CaMg5N2Bi2 (I4/mmm)

CaMg5N2Bi2 was modelled from Ca3NBi (Pm-3m) by replacing 83.3% of the Ca by Mg in an ordered pattern.

Method
Structure relaxed by r2SCAN in the program VASP. Also run on that structure: the hybrid HSE06 (VASP). Relaxed separately: PBEsol (VASP).

Computing times, on virtual CPUs of a shared AMD EPYC server
Method | k-points | One run
r2SCAN (VASP) | 5×5×5 | 4.3 min on 1 CPU
PBEsol (VASP) | 5×5×5 | 2.2 min on 1 CPU
MVS (VASP) | 5×5×5 | 5.9 min on 1 CPU
HSE06 (VASP) | 3×3×3 | 4.8 min on 6 CPUs
sX-LDA (VASP) | 3×3×3 | 11 min on 6 CPUs
One run is the wall time to compute the 10-atom cell from scratch, at fixed geometry with those k-points, plus any analysis of its bands, orbitals and charges, which differs between methods.

Spin-orbit coupling is left out of the properties listed below, though the crystal holds Bi. The thermal expansion is from quasi-harmonic theory to first order, for the perfect crystal. Against 74 measured crystals, r2SCAN's mean coefficient was typically 10% off, and one time in ten 30% or more. PBEsol's was no worse, at 9% and 21%. The phonons were computed in supercells, with k-meshes of their own. The learned potential's expansion is only a rough guide: typically 10% off PBEsol's, and at times a third or more.

Structure
The crystal is tetragonal (I4/mmm). Its primitive cell in fractional coordinates:
a, b, c = 6.375, 6.375, 6.375 Å; α, β, γ = 87.83°, 58.74°, 58.74°
N 0.5 0.2363 0.7363
N 0.5 0.7637 0.2637
Mg 0 0.5 0
Mg 0 0 0.5
Mg 0.5 0 0
Mg 0.5 0.5 0.5
Mg 0.5 0 0.5
Ca 0.5 0.5 0
Bi 0 0 0
Bi 0 0.5 0.5

Properties
Property | r2SCAN | HSE06 | PBEsol
Band gap (eV) | 0.74 | 0.89 | 0.30
Formation energy (eV/atom) | −0.741 | n/a | −0.683
Volume per atom (Å³) | 17.96 | n/a | 17.86
Mean linear thermal expansion coefficient at 300 K (10⁻⁶/K) | 14.1 | n/a | 14.5

In r2SCAN the gap is direct in this ordered cell; the valence edge is mainly Bi p and N p.

Stability
At 0 K, r2SCAN finds no imaginary vibration at the zone centre.